Relaxed structures: CdTe

Biaxial strain was applied to CdTe in the (10-10) plane. Positive strain is tensile. The atoms and the rest of the lattice relaxed, so that the only stress is the imposed one.

CdTe (P63mc), -1.6% biaxial strain in the (10-10) plane, relaxed in r2SCAN (VASP):
{"group": "Cmc2_1", "cell": {"a": 4.558, "b": 8.155, "c": 7.475}, "sites": [["Cd", "4a", 0, 0.1681, 0.4987], ["Te", "4a", 0, 0.1609, 0.8763]]}

CdTe (P63mc), -1.6% biaxial strain in the (10-10) plane, relaxed in PBEsol (GPAW):
{"group": "Cmc2_1", "cell": {"a": 4.496, "b": 8.045, "c": 7.374}, "sites": [["Cd", "4a", 0, 0.168, 0.4986], ["Te", "4a", 0, 0.1608, 0.8764]]}

CdTe (P63mc), -0.8% biaxial strain in the (10-10) plane, relaxed in r2SCAN (VASP):
{"group": "Cmc2_1", "cell": {"a": 4.595, "b": 8.088, "c": 7.536}, "sites": [["Cd", "4a", 0, 0.1674, 0.4995], ["Te", "4a", 0, 0.1638, 0.8755]]}

CdTe (P63mc), -0.8% biaxial strain in the (10-10) plane, relaxed in PBEsol (GPAW):
{"group": "Cmc2_1", "cell": {"a": 4.532, "b": 7.979, "c": 7.434}, "sites": [["Cd", "4a", 0, 0.1673, 0.4995], ["Te", "4a", 0, 0.1638, 0.8755]]}

CdTe (P63mc), +0.8% biaxial strain in the (10-10) plane, relaxed in r2SCAN (VASP):
{"group": "Cmc2_1", "cell": {"a": 4.669, "b": 7.959, "c": 7.658}, "sites": [["Cd", "4a", 0, 0.3339, 0.4989], ["Te", "4a", 0, 0.3306, 0.1261]]}

CdTe (P63mc), +0.8% biaxial strain in the (10-10) plane, relaxed in PBEsol (GPAW):
{"group": "Cmc2_1", "cell": {"a": 4.606, "b": 7.85, "c": 7.554}, "sites": [["Cd", "4a", 0, 0.3338, 0.4989], ["Te", "4a", 0, 0.3306, 0.1261]]}

CdTe (P63mc), +1.6% biaxial strain in the (10-10) plane, relaxed in r2SCAN (VASP):
{"group": "Cmc2_1", "cell": {"a": 4.706, "b": 7.896, "c": 7.719}, "sites": [["Cd", "4a", 0, 0.3344, 0.4982], ["Te", "4a", 0, 0.328, 0.1268]]}

CdTe (P63mc), +1.6% biaxial strain in the (10-10) plane, relaxed in PBEsol (GPAW):
{"group": "Cmc2_1", "cell": {"a": 4.642, "b": 7.788, "c": 7.614}, "sites": [["Cd", "4a", 0, 0.3342, 0.4982], ["Te", "4a", 0, 0.328, 0.1268]]}

CdTe (P63mc), +1.6% biaxial strain in the (10-10) plane, relaxed in LDA (VASP):
{"group": "Cmc2_1", "cell": {"a": 4.607, "b": 7.726, "c": 7.563}, "sites": [["Cd", "4a", 0, 0.3341, 0.498], ["Te", "4a", 0, 0.328, 0.127]]}

CdTe (P63mc), +1.6% biaxial strain in the (10-10) plane, other dimensions held, relaxed in r2SCAN (VASP):
{"group": "Cmc2_1", "cell": {"a": 4.706, "b": 8.023, "c": 7.719}, "sites": [["Cd", "4a", 0, 0.3338, 0.499], ["Te", "4a", 0, 0.3309, 0.126]]}

CdTe (P63mc), +1.6% biaxial strain in the (10-10) plane, other dimensions held, relaxed in PBEsol (GPAW):
{"group": "Cmc2_1", "cell": {"a": 4.642, "b": 7.914, "c": 7.614}, "sites": [["Cd", "4a", 0, 0.3337, 0.499], ["Te", "4a", 0, 0.3308, 0.126]]}
